Relaxed structures: Hf3GaN2

The amount of Si in Hf3GaN2 was varied, by putting it in place of one Ga atom in cells of 48 and 24 atoms. In each cell the atoms and the lattice relaxed.

Hf3GaN2 (P63/mmc), relaxed in r2SCAN+SOC (our DFT code):
{"group": "P6_3/mmc", "cell": {"a": 3.18, "c": 19.268}, "sites": [["Ga", "2b", 0, 0, 0.25], ["Hf", "2a", 0, 0, 0], ["Hf", "4f", "1/3", "2/3", 0.1362], ["N", "4f", "1/3", "2/3", 0.5667]]}

Hf3GaN2 (P63/mmc), relaxed in HSE12 (our DFT code):
{"group": "P6_3/mmc", "cell": {"a": 3.177, "c": 19.333}, "sites": [["Ga", "2b", 0, 0, 0.25], ["Hf", "2a", 0, 0, 0], ["Hf", "4f", "1/3", "2/3", 0.1358], ["N", "4f", "1/3", "2/3", 0.5661]]}

Hf3GaN2 (P63/mmc), relaxed in optB88-vdW (CP2K):
{"group": "P6_3/mmc", "cell": {"a": 3.189, "c": 19.341}, "sites": [["Ga", "2b", 0, 0, 0.25], ["Hf", "2a", 0, 0, 0], ["Hf", "4f", "1/3", "2/3", 0.1352], ["N", "4f", "1/3", "2/3", 0.5667]]}

Si substituting for Ga in Hf3GaN2 (P63/mmc), 12.5% Si, relaxed in r2SCAN (our DFT code):
{"group": "P-6m2", "cell": {"a": 6.356, "c": 19.238}, "sites": [["Ga", "1b", 0, 0, 0.5], ["Ga", "3j", 0.5064, 0.0128, 0], ["Ga", "3k", 0.5001, 0.0002, 0.5], ["Hf", "2g", 0, 0, 0.2493], ["Hf", "2h", "1/3", "2/3", 0.3856], ["Hf", "2i", "2/3", "1/3", 0.1144], ["Hf", "6n", 0.0006, 0.5003, 0.2493], ["Hf", "6n", 0.1658, 0.3316, 0.1113], ["Hf", "6n", 0.3336, 0.1668, 0.3857], ["N", "2h", "1/3", "2/3", 0.1819], ["N", "2i", "2/3", "1/3", 0.3158], ["N", "6n", 0.1667, 0.3335, 0.3159], ["N", "6n", 0.332, 0.166, 0.1826], ["Si", "1a", 0, 0, 0]]}

Si substituting for Ga in Hf3GaN2 (P63/mmc), 12.5% Si, relaxed in PBEsol (our DFT code):
{"group": "P-6m2", "cell": {"a": 6.323, "c": 19.122}, "sites": [["Ga", "1b", 0, 0, 0.5], ["Ga", "3j", 0.5057, 0.0114, 0], ["Ga", "3k", 0.5002, 0.0005, 0.5], ["Hf", "2g", 0, 0, 0.2494], ["Hf", "2h", "1/3", "2/3", 0.385], ["Hf", "2i", "2/3", "1/3", 0.1149], ["Hf", "6n", 0.0005, 0.5003, 0.2493], ["Hf", "6n", 0.1659, 0.3319, 0.1121], ["Hf", "6n", 0.3335, 0.1668, 0.3851], ["N", "2h", "1/3", "2/3", 0.1811], ["N", "2i", "2/3", "1/3", 0.3168], ["N", "6n", 0.1667, 0.3335, 0.3169], ["N", "6n", 0.3319, 0.1659, 0.1818], ["Si", "1a", 0, 0, 0]]}

Si substituting for Ga in Hf3GaN2 (P63/mmc), 12.5% Si, relaxed in r2SCAN+SOC (our DFT code):
{"group": "P-6m2", "cell": {"a": 6.353, "c": 19.226}, "sites": [["Ga", "1b", 0, 0, 0.5], ["Ga", "3j", 0.5064, 0.0129, 0], ["Ga", "3k", 0.5001, 0.0002, 0.5], ["Hf", "2g", 0, 0, 0.2494], ["Hf", "2h", "1/3", "2/3", 0.3855], ["Hf", "2i", "2/3", "1/3", 0.1144], ["Hf", "6n", 0.0006, 0.5003, 0.2493], ["Hf", "6n", 0.1658, 0.3316, 0.1114], ["Hf", "6n", 0.3336, 0.1668, 0.3856], ["N", "2h", "1/3", "2/3", 0.1819], ["N", "2i", "2/3", "1/3", 0.3158], ["N", "6n", 0.1667, 0.3335, 0.316], ["N", "6n", 0.332, 0.166, 0.1826], ["Si", "1a", 0, 0, 0]]}

Si substituting for Ga in Hf3GaN2 (P63/mmc), 12.5% Si, relaxed in HSE06 (our DFT code):
{"group": "P-6m2", "cell": {"a": 6.354, "c": 19.284}, "sites": [["Ga", "1b", 0, 0, 0.5], ["Ga", "3j", 0.5061, 0.0121, 0], ["Ga", "3k", 0.5003, 0.0005, 0.5], ["Hf", "2g", 0, 0, 0.2493], ["Hf", "2h", "1/3", "2/3", 0.3849], ["Hf", "2i", "2/3", "1/3", 0.1147], ["Hf", "6n", 0.0005, 0.5003, 0.2492], ["Hf", "6n", 0.1657, 0.3314, 0.1118], ["Hf", "6n", 0.3336, 0.1668, 0.385], ["N", "2h", "1/3", "2/3", 0.182], ["N", "2i", "2/3", "1/3", 0.3154], ["N", "6n", 0.1667, 0.3334, 0.3156], ["N", "6n", 0.3322, 0.1661, 0.1828], ["Si", "1a", 0, 0, 0]]}

Si substituting for Ga in Hf3GaN2 (P63/mmc), 12.5% Si, relaxed in HSE12 (our DFT code):
{"group": "P-6m2", "cell": {"a": 6.348, "c": 19.279}, "sites": [["Ga", "1b", 0, 0, 0.5], ["Ga", "3j", 0.506, 0.012, 0], ["Ga", "3k", 0.5003, 0.0006, 0.5], ["Hf", "2g", 0, 0, 0.2493], ["Hf", "2h", "1/3", "2/3", 0.385], ["Hf", "2i", "2/3", "1/3", 0.1145], ["Hf", "6n", 0.0006, 0.5003, 0.2493], ["Hf", "6n", 0.1656, 0.3313, 0.1117], ["Hf", "6n", 0.3336, 0.1668, 0.3851], ["N", "2h", "1/3", "2/3", 0.1822], ["N", "2i", "2/3", "1/3", 0.3151], ["N", "6n", 0.1667, 0.3334, 0.3153], ["N", "6n", 0.3323, 0.1661, 0.183], ["Si", "1a", 0, 0, 0]]}

Si substituting for Ga in Hf3GaN2 (P63/mmc), 25% Si, relaxed in r2SCAN (our DFT code):
{"group": "P-6m2", "cell": {"a": 3.178, "c": 38.345}, "sites": [["Ga", "1b", 0, 0, 0.5], ["Ga", "2g", 0, 0, 0.2483], ["Hf", "2g", 0, 0, 0.123], ["Hf", "2g", 0, 0, 0.3742], ["Hf", "2h", "1/3", "2/3", 0.0535], ["Hf", "2h", "1/3", "2/3", 0.4427], ["Hf", "2i", "2/3", "1/3", 0.1907], ["Hf", "2i", "2/3", "1/3", 0.3056], ["N", "2h", "1/3", "2/3", 0.156], ["N", "2h", "1/3", "2/3", 0.3406], ["N", "2i", "2/3", "1/3", 0.089], ["N", "2i", "2/3", "1/3", 0.4077], ["Si", "1a", 0, 0, 0]]}

Si substituting for Ga in Hf3GaN2 (P63/mmc), 25% Si, relaxed in PBEsol (our DFT code):
{"group": "P-6m2", "cell": {"a": 3.161, "c": 38.122}, "sites": [["Ga", "1b", 0, 0, 0.5], ["Ga", "2g", 0, 0, 0.2484], ["Hf", "2g", 0, 0, 0.123], ["Hf", "2g", 0, 0, 0.3742], ["Hf", "2h", "1/3", "2/3", 0.0539], ["Hf", "2h", "1/3", "2/3", 0.4424], ["Hf", "2i", "2/3", "1/3", 0.1905], ["Hf", "2i", "2/3", "1/3", 0.306], ["N", "2h", "1/3", "2/3", 0.1566], ["N", "2h", "1/3", "2/3", 0.3402], ["N", "2i", "2/3", "1/3", 0.0887], ["N", "2i", "2/3", "1/3", 0.4082], ["Si", "1a", 0, 0, 0]]}

Si substituting for Ga in Hf3GaN2 (P63/mmc), 25% Si, relaxed in r2SCAN+SOC (our DFT code):
{"group": "P-6m2", "cell": {"a": 3.176, "c": 38.321}, "sites": [["Ga", "1b", 0, 0, 0.5], ["Ga", "2g", 0, 0, 0.2483], ["Hf", "2g", 0, 0, 0.123], ["Hf", "2g", 0, 0, 0.3742], ["Hf", "2h", "1/3", "2/3", 0.0535], ["Hf", "2h", "1/3", "2/3", 0.4426], ["Hf", "2i", "2/3", "1/3", 0.1906], ["Hf", "2i", "2/3", "1/3", 0.3057], ["N", "2h", "1/3", "2/3", 0.156], ["N", "2h", "1/3", "2/3", 0.3406], ["N", "2i", "2/3", "1/3", 0.089], ["N", "2i", "2/3", "1/3", 0.4077], ["Si", "1a", 0, 0, 0]]}

Si substituting for Ga in Hf3GaN2 (P63/mmc), 25% Si, relaxed in HSE06 (our DFT code):
{"group": "P-6m2", "cell": {"a": 3.177, "c": 38.426}, "sites": [["Ga", "1b", 0, 0, 0.5], ["Ga", "2g", 0, 0, 0.2481], ["Hf", "2g", 0, 0, 0.1227], ["Hf", "2g", 0, 0, 0.3741], ["Hf", "2h", "1/3", "2/3", 0.0535], ["Hf", "2h", "1/3", "2/3", 0.4423], ["Hf", "2i", "2/3", "1/3", 0.1901], ["Hf", "2i", "2/3", "1/3", 0.3058], ["N", "2h", "1/3", "2/3", 0.1556], ["N", "2h", "1/3", "2/3", 0.3407], ["N", "2i", "2/3", "1/3", 0.0888], ["N", "2i", "2/3", "1/3", 0.4074], ["Si", "1a", 0, 0, 0]]}

Si substituting for Ga in Hf3GaN2 (P63/mmc), 25% Si, relaxed in HSE12 (our DFT code):
{"group": "P-6m2", "cell": {"a": 3.174, "c": 38.42}, "sites": [["Ga", "1b", 0, 0, 0.5], ["Ga", "2g", 0, 0, 0.2482], ["Hf", "2g", 0, 0, 0.1228], ["Hf", "2g", 0, 0, 0.3741], ["Hf", "2h", "1/3", "2/3", 0.0534], ["Hf", "2h", "1/3", "2/3", 0.4423], ["Hf", "2i", "2/3", "1/3", 0.1901], ["Hf", "2i", "2/3", "1/3", 0.3057], ["N", "2h", "1/3", "2/3", 0.1555], ["N", "2h", "1/3", "2/3", 0.3408], ["N", "2i", "2/3", "1/3", 0.0889], ["N", "2i", "2/3", "1/3", 0.4073], ["Si", "1a", 0, 0, 0]]}

Si substituting for Ga in Hf3GaN2 (P63/mmc), 25% Si, relaxed in optB88-vdW (CP2K):
{"group": "P-6m2", "cell": {"a": 3.186, "c": 38.435}, "sites": [["Ga", "1b", 0, 0, 0.5], ["Ga", "2g", 0, 0, 0.2487], ["Hf", "2g", 0, 0, 0.1229], ["Hf", "2g", 0, 0, 0.3744], ["Hf", "2h", "1/3", "2/3", 0.054], ["Hf", "2h", "1/3", "2/3", 0.4424], ["Hf", "2i", "2/3", "1/3", 0.1904], ["Hf", "2i", "2/3", "1/3", 0.3064], ["N", "2h", "1/3", "2/3", 0.1561], ["N", "2h", "1/3", "2/3", 0.3409], ["N", "2i", "2/3", "1/3", 0.089], ["N", "2i", "2/3", "1/3", 0.4079], ["Si", "1a", 0, 0, 0]]}
